Relaxed structures: TiMo7N8

One point defect at a time was put into TiMo7N8: N vacancy (site 2 of 4); N vacancy (site 3 of 4). The perfect cell has 32 atoms. Its lattice was held, and the atoms relaxed.

TiMo7N8 (P3m1), relaxed in PBEsol (Quantum ESPRESSO):
{"group": "P3m1", "cell": {"a": 5.674, "c": 5.602}, "sites": [["Mo", "1a", 0, 0, 0.4891], ["Mo", "3d", 0.0134, 0.5067, 0.9914], ["Mo", "3d", 0.5065, 0.0129, 0.4923], ["N", "1b", "1/3", "2/3", 0.7282], ["N", "1c", "2/3", "1/3", 0.2282], ["N", "3d", 0.1651, 0.3303, 0.2422], ["N", "3d", 0.3321, 0.1661, 0.7473], ["Ti", "1a", 0, 0, 0.989]]}

A neutral N vacancy (site 2 of 4) in TiMo7N8 (P3m1), 32-atom cell, relaxed in PBEsol (Quantum ESPRESSO):
31
Lattice="5.674 0 0 -2.837 4.9139 0 0 0 11.2042" pbc="T T T"
N -0.012 1.608 1.348
N 2.844 1.642 1.318
N -1.45 4.1 1.348
Mo 4.218 2.435 2.747
Mo 0.042 0.024 2.782
Mo 2.82 0.043 2.765
Mo 1.448 2.421 2.765
N 0.006 3.279 4.105
N 1.413 0.816 4.152
N 4.267 0.814 4.167
N 2.839 3.288 4.167
Mo -1.375 2.482 5.552
Mo 1.395 2.466 5.558
Mo -0.004 4.888 5.558
Ti 2.832 4.911 5.562
N 2.843 1.642 6.914
N 1.424 4.098 6.939
N 0.004 1.624 6.957
N -1.429 4.105 6.957
Mo 2.859 0.026 8.348
Mo 1.452 2.463 8.348
Mo 2.812 4.899 8.349
Mo 4.225 2.439 8.356
N 0.01 3.281 9.73
N 1.4 0.808 9.764
N 4.257 0.818 9.781
N 2.837 3.278 9.781
Ti 0.034 0.02 11.116
Mo 1.379 2.421 11.146
Mo -0.051 4.898 11.146
Mo -1.376 2.481 11.159

A neutral N vacancy (site 3 of 4) in TiMo7N8 (P3m1), 32-atom cell, relaxed in PBEsol (Quantum ESPRESSO):
31
Lattice="5.674 0 0 -2.837 4.9139 0 0 0 11.2042" pbc="T T T"
N -1.443 4.104 1.349
N -0.016 1.63 1.354
N 1.422 4.111 1.371
Mo 0.018 0.014 2.749
Mo -1.426 2.471 2.778
Mo 1.383 2.459 2.775
Mo -0.033 4.904 2.776
N -0.02 3.28 4.132
N 1.407 0.827 4.188
N 4.245 0.818 4.163
N 2.818 3.285 4.169
Ti 5.653 0.003 5.558
Mo -1.421 2.465 5.573
Mo 1.382 2.487 5.571
Mo 0 4.892 5.572
N -1.444 4.104 6.946
N -0.017 1.628 6.953
N 2.82 1.642 6.952
N 1.424 4.112 6.974
Mo 0.018 0.014 8.365
Mo 2.803 0.01 8.358
Mo 1.404 2.445 8.358
Mo 4.242 2.468 8.359
N 1.406 0.825 9.804
N 4.248 0.82 9.778
N -0.013 3.281 9.781
N 2.823 3.286 9.785
Mo -1.398 2.478 11.149
Mo 1.376 2.489 11.149
Mo -0.002 4.88 11.149
Ti 5.656 0.004 11.17
